Orthorhombic TiNb3Al6Pt6 from first principles

TiNb3Al6Pt6 was derived from NbAl3 (I4/mmm) by making a 2 + 2 superlattice of Al and Pt (100) planes, then replacing 25% of the Nb by Ti in an ordered pattern.

r2SCAN: meta-GGA DFT, gave the structure
PBEsol: plane-wave DFT, relaxed for itself
PET-OMAD-S: machine-learned potential, relaxed for itself

Computing times, on virtual CPUs of a shared Intel Xeon server
Method | k-points | One run
r2SCAN | 7×4×4 | 4.4 min on 1 CPU
PBEsol | 7×4×4 | 3 min on 1 CPU
r2SCAN+D3(BJ) | 7×4×4 | 2.9 min on 1 CPU
PET-OMAD-S | n/a | under 1 s on 1 CPU
One run is the wall time to compute the 16-atom cell from scratch, at fixed geometry with those k-points, plus any analysis of its bands, orbitals and charges, which differs between methods.

The density of states is a broadened average over interpolated bands, and can be 20% or more from the value at the Fermi level itself.

The crystal is orthorhombic (Pmm2). Its primitive cell in extended XYZ format, in Å:
16
Lattice="0 3.909 0 0 0 7.8476 8.1211 0 0" pbc="T T T"
Pt 4.061 0 7.809
Pt 0 1.955 1.96
Pt 6.195 1.955 7.738
Pt 2.081 0 2.065
Pt 1.926 1.955 7.738
Pt 6.04 0 2.065
Al 4.061 0 3.868
Al 0 1.955 5.952
Al 6.14 1.955 3.812
Al 2.062 0 6.019
Al 1.981 1.955 3.812
Al 6.059 0 6.019
Ti 0 0 0.149
Nb 0 0 4.014
Nb 4.061 1.955 1.854
Nb 4.061 1.955 5.756

At 0 K, PBEsol finds no imaginary vibration at the zone centre. Its r2SCAN energy of mixing from Nb2Al3Pt3 and Ti2Al3Pt3 in the Pmmn structure is −10 meV/atom.

Property | Method and value
Formation energy (eV/atom) | r2SCAN gives −0.671, PBEsol gives −0.624, PET-OMAD-S gives −0.622
Volume per atom (Å³) | r2SCAN gives 15.57, PBEsol gives 15.36, PET-OMAD-S gives 15.37
Bulk modulus (GPa) | r2SCAN gives 181, PBEsol gives 183, PET-OMAD-S gives 172
Density of states within 0.4 eV of E_F (states/eV per atom) | r2SCAN gives 0.60, PBEsol gives 0.65

It has no band gap in r2SCAN, and the states at the Fermi level are mainly Nb d and Pt d.